Ba2Zn6In (P-3m1)

This crystal was built from Sr2Zn6In (P-3m1) by replacing Sr by Ba.

Our DFT code relaxed the cell in r2SCAN, with our DFT code's soft PAW datasets, plane waves to 500 eV, Gaussian smearing of 0.1 eV. A copy was also relaxed with the hybrid HSE06 (our DFT code) and PBEsol (our DFT code).

Computing times, on virtual CPUs of a shared AMD EPYC server
Method | k-points | One run
r2SCAN (our DFT code) | 6×6×5 | 50 s on 1 CPU
r2SCAN (GPAW) | 6×6×5 | not given
PBEsol (our DFT code) | 6×6×5 | 32 s on 1 CPU
SCAN+rVV10 (VASP) | 6×6×5 | not given
r2SCAN+SOC (our DFT code) | 6×6×5 | 42 s on 2 CPUs
HSE06 (our DFT code) | 6×6×5 | 38 s on 6 CPUs
One run is the wall time to compute the 9-atom cell from scratch, at fixed geometry with those k-points, plus any analysis of its bands, orbitals and charges, which differs between methods.

A machine-learned potential finds that this structure, once disturbed, distorts and gains at least 26 meV per atom. HSE06 tends to make a metal's bands too wide and its moments too large, so a GGA is often nearer to measurement. The density of states is a broadened average over interpolated bands, and can be 20% or more from the value at the Fermi level itself.

The crystal is trigonal (P-3m1). Its primitive cell in POSCAR format:
Ba2Zn6In
1.0
6.1809 0 0
-3.0905 5.3528 0
0 0 6.2636
Zn Ba In
6 2 1
Direct
0.1814 0.8186 0.6389
0.8186 0.1814 0.3611
0.1814 0.3628 0.6389
0.8186 0.6372 0.3611
0.6372 0.8186 0.6389
0.3628 0.1814 0.3611
0.3333 0.6667 0.1523
0.6667 0.3333 0.8477
0 0 0

Property | Method and value
Formation energy (eV/atom) | r2SCAN gives −0.204, HSE06 gives −0.195, PBEsol gives −0.184
Volume per atom (Å³) | r2SCAN gives 23.03, HSE06 gives 23.86, PBEsol gives 22.03
Bulk modulus (GPa) | PBEsol gives 46
Density of states within 0.4 eV of E_F (states/eV per atom) | r2SCAN gives 0.49, HSE06 gives 0.44, PBEsol gives 0.51
Shear modulus (GPa) | PBEsol gives 16
Debye temperature from elasticity (K) | PBEsol gives 184

It has no band gap in r2SCAN. It has none in HSE06 either.

At 0 K, PBEsol finds no imaginary vibration at the zone centre, though the machine-learned potential SevenNet-l3i5 finds a vibration that is very soft or unstable.